Relaxed structures: CdTe

In CdTe, one Cd atom in 16 was replaced by Cu, Sb or Au. All runs used one cell of 32 atoms, in which the atoms and the lattice relaxed.

Sb substituting for Cd in CdTe (F-43m), 1 in 16, spin-polarized, relaxed in PBEsol:
{"group": "I-43m", "cell": {"a": 13.068}, "sites": [["Cd", "6b", 0, 0, 0.5], ["Cd", "24g", 0.0015, 0.253, 0.253], ["Sb", "2a", 0, 0, 0], ["Te", "8c", 0.1329, 0.1329, 0.8671], ["Te", "24g", 0.124, 0.124, 0.3746]]}

Au substituting for Cd in CdTe (F-43m), 1 in 16, relaxed in PBEsol:
{"group": "I-43m", "cell": {"a": 12.933}, "sites": [["Au", "2a", 0, 0, 0], ["Cd", "6b", 0, 0, 0.5], ["Cd", "24g", 0.0021, 0.2484, 0.7516], ["Te", "8c", 0.1207, 0.1207, 0.8793], ["Te", "24g", 0.1251, 0.1251, 0.3743]]}
